Monoclinic Cu5AuAgIn5 from first principles

This crystal was derived from Ni5AuAgIn5 (Cm; itself made from NiIn by substitution) by replacing Ni by Cu.

PBEsol: plane-wave DFT (Quantum ESPRESSO), gave the structure
SevenNet-l3i5: machine-learned potential, relaxed for itself

Computing times, on virtual CPUs of a shared Intel Xeon server
Method | k-points | One run
PBEsol (Quantum ESPRESSO) | 7×7×4 | 6.1 min on 16 CPUs
SevenNet-l3i5 | n/a | under 1 s on 1 CPU
One run is the wall time to compute the 12-atom cell from scratch, at fixed geometry with those k-points, plus any analysis of its bands, orbitals and charges, which differs between methods.

The density of states is a broadened average over interpolated bands, and can be 20% or more from the value at the Fermi level itself.

The crystal is monoclinic (Cm). Its primitive cell in extended XYZ format, in Å:
12
Lattice="4.5596 -2.6525 0.003 4.5596 2.6525 0.003 0.0066 0 8.983" pbc="T T T"
Cu 6.827 1.327 8.962
Cu 6.827 -1.327 8.962
Cu 6.845 1.319 4.472
Cu 6.845 -1.319 4.472
Cu 4.583 0 4.44
Ag 4.559 0 8.942
In 2.995 0 6.665
In 6.138 0 6.675
In 9.095 0 0.465
In 2.972 0 2.268
In 0.008 0 4.332
Au 6.188 0 2.268

Property | PBEsol | SevenNet-l3i5
Formation energy (eV/atom) | −0.024 | −0.014
Volume per atom (Å³) | 18.11 | 19.25
Bulk modulus (GPa) | n/a | 72
Density of states within 0.4 eV of E_F (states/eV per atom) | 0.27 | n/a

It has no band gap in PBEsol.

At 0 K, SevenNet-l3i5 finds no imaginary vibration in a supercell of 48 atoms.